Relaxed structures: VW2N3

One point defect at a time was put into VW2N3: V vacancy; W-on-V antisite. The perfect cell has 24 atoms. Its lattice was held, and the atoms relaxed.

VW2N3 (R32), relaxed in LDA (VASP):
{"group": "R32", "cell": {"a": 4.854, "c": 8.301}, "sites": [["N", "9e", 0, 0.664, 0.5], ["V", "3a", 0, 0, 0], ["W", "6c", 0, 0, 0.3313]]}

A neutral V vacancy in VW2N3 (R32), 24-atom cell, relaxed in LDA (VASP):
{"group": "R32", "cell": {"a": 9.708, "c": 8.301}, "sites": [["N", "9e", 0, 0.1685, 0.5], ["N", "9e", 0, 0.6663, 0.5], ["N", "18f", 0.0025, 0.1705, 0.1753], ["V", "9d", 0, 0.4975, 0], ["W", "6c", 0, 0, 0.3274], ["W", "18f", 0.0022, 0.5005, 0.6686]]}

A neutral W-on-V antisite in VW2N3 (R32), 24-atom cell, relaxed in LDA (VASP):
{"group": "R32", "cell": {"a": 9.708, "c": 8.301}, "sites": [["N", "9e", 0, 0.1679, 0.5], ["N", "9e", 0, 0.6682, 0.5], ["N", "18f", 0.0022, 0.169, 0.169], ["V", "9d", 0, 0.5011, 0], ["W", "3a", 0, 0, 0], ["W", "6c", 0, 0, 0.3344], ["W", "18f", 0.0016, 0.5015, 0.3309]]}
